Relaxed structures: SnS2

A second layer was laid on a sheet of SnS2, in different stackings. The atoms and the in-plane lattice relaxed, and the threefold axis kept the layers from sliding.

A sheet of SnS2, two layers, turned 180°, S over a deeper S, relaxed in PBE+D3(BJ) (GPAW):
6
Lattice="3.6594 0 0 -1.8297 3.1691 0 0 0 21.9396" pbc="T T F"
S 0 0 6.56
Sn 0 2.113 8.043
S 1.83 1.056 9.523
S 0 0 12.417
Sn 1.83 1.056 13.898
S 0 2.113 15.379
